Relaxed structures: TaWMo2P4

In TaWMo2P4, every P atom was replaced by N or As. Each began in the structure of TaWMo2P4, and the atoms and the lattice relaxed within its symmetry.

TaWMo2N4 (Pmm2), relaxed in r2SCAN (VASP):
{"group": "Pmm2", "cell": {"a": 2.889, "b": 5.726, "c": 4.998}, "sites": [["Mo", "1b", 0, 0.5, 0.0051], ["Mo", "1c", 0.5, 0, 0.5008], ["N", "2g", 0, 0.2563, 0.3353], ["N", "2h", 0.5, 0.248, 0.8318], ["Ta", "1a", 0, 0, 0.9998], ["W", "1d", 0.5, 0.5, 0.4936]]}

TaWMo2N4 (Pmm2), relaxed in PBE (VASP):
{"group": "Pmm2", "cell": {"a": 2.899, "b": 5.745, "c": 5.014}, "sites": [["Mo", "1b", 0, 0.5, 0.0041], ["Mo", "1c", 0.5, 0, 0.5012], ["N", "2g", 0, 0.2565, 0.335], ["N", "2h", 0.5, 0.2482, 0.8318], ["Ta", "1a", 0, 0, 0], ["W", "1d", 0.5, 0.5, 0.4945]]}

TaWMo2As4 (Pmm2), held on the lattice of TaWMo2P4, relaxed in r2SCAN (VASP):
{"group": "Pmm2", "cell": {"a": 3.25, "b": 6.443, "c": 5.645}, "sites": [["As", "2g", 0, 0.2505, 0.3354], ["As", "2h", 0.5, 0.2543, 0.8311], ["Mo", "1b", 0, 0.5, 0.0036], ["Mo", "1c", 0.5, 0, 0.5009], ["Ta", "1a", 0, 0, 0.9993], ["W", "1d", 0.5, 0.5, 0.4965]]}

TaWMo2As4 (Pmm2), held on the lattice of TaWMo2P4, relaxed in PBE (VASP):
{"group": "Pmm2", "cell": {"a": 3.257, "b": 6.476, "c": 5.655}, "sites": [["As", "2g", 0, 0.2499, 0.3352], ["As", "2h", 0.5, 0.2546, 0.8313], ["Mo", "1b", 0, 0.5, 0.004], ["Mo", "1c", 0.5, 0, 0.5015], ["Ta", "1a", 0, 0, 0.9987], ["W", "1d", 0.5, 0.5, 0.4961]]}
